Relaxed structures: PdSe2

The amount of Cu in PdSe2 was varied, by putting it in place of one Pd atom in cells of 24 and 12 atoms. In each cell the atoms and the lattice relaxed.

Cu substituting for Pd in PdSe2 (Pa-3), 12.5% Cu, relaxed in LDA (VASP):
{"group": "R-3", "cell": {"a": 8.624, "c": 21.031}, "sites": [["Cu", "3a", 0, 0, 0], ["Pd", "3b", 0, 0, 0.5], ["Pd", "9d", 0, 0.5, 0.5], ["Pd", "9e", 0, 0.5, 0], ["Se", "6c", 0, 0, 0.1907], ["Se", "6c", 0, 0, 0.3089], ["Se", "18f", 0.0092, 0.2528, 0.0628], ["Se", "18f", 0.0139, 0.2565, 0.5643]]}

Cu substituting for Pd in PdSe2 (Pa-3), 25% Cu, relaxed in LDA (VASP):
{"group": "R-3", "cell": {"a": 8.615, "c": 10.463}, "sites": [["Cu", "3b", 0, 0, 0.5], ["Pd", "9d", 0, 0.5, 0.5], ["Se", "6c", 0, 0, 0.1186], ["Se", "18f", 0.0128, 0.2544, 0.3737]]}
